Relaxed structures: AgSn4Se5

Films of AgSn4Se5 were cut with (100) or (110) faces. Each has the bulk's composition, and bare surfaces. Indices refer to the conventional cell of the ordered crystal (I4/m). On the cubic axes of the simpler crystal in which Ag and Sn aren't told apart, (100) is of the type {310} and (110) is of the type {210}. The in-plane lattice was held at the bulk's, and all atoms relaxed.

The (100) surface of AgSn4Se5 (I4/m), 9.2 Å film, relaxed in r2SCAN:
20
Lattice="9.3555 0 0 0 5.8489 0 0 0 21.3995" pbc="T T F"
Se 8.516 0 6.563
Sn 8.64 2.924 6.585
Se 1.908 2.924 7.412
Sn 1.797 0 7.52
Se 4.715 0 8.381
Ag 4.649 2.924 8.529
Sn 7.385 0 9.044
Se 7.479 2.924 9.118
Se 0.982 0 10.183
Sn 0.881 2.924 10.341
Sn 3.797 0 11.059
Se 3.696 2.924 11.216
Se 6.554 0 12.282
Sn 6.649 2.924 12.356
Ag 0.029 0 12.87
Se 9.318 2.924 13.018
Sn 2.881 2.924 13.88
Se 2.77 0 13.987
Sn 5.394 0 14.814
Se 5.517 2.924 14.837

The (100) surface of AgSn4Se5 (I4/m), 9.2 Å film, relaxed in PBEsol:
20
Lattice="9.2219 0 0 0 5.8059 0 0 0 21.3995" pbc="T T F"
Se 8.384 0 6.544
Sn 8.561 2.903 6.713
Se 1.979 2.903 7.468
Sn 1.803 0 7.552
Se 4.642 0 8.368
Ag 4.573 2.903 8.561
Sn 7.308 0 9.08
Se 7.292 2.903 9.182
Se 0.939 0 10.2
Sn 0.865 2.903 10.37
Sn 3.746 0 11.029
Se 3.672 2.903 11.199
Se 6.541 0 12.217
Sn 6.525 2.903 12.319
Ag 0.038 0 12.838
Se 9.191 2.903 13.031
Sn 2.807 2.903 13.848
Se 2.632 0 13.931
Sn 5.272 0 14.687
Se 5.449 2.903 14.855
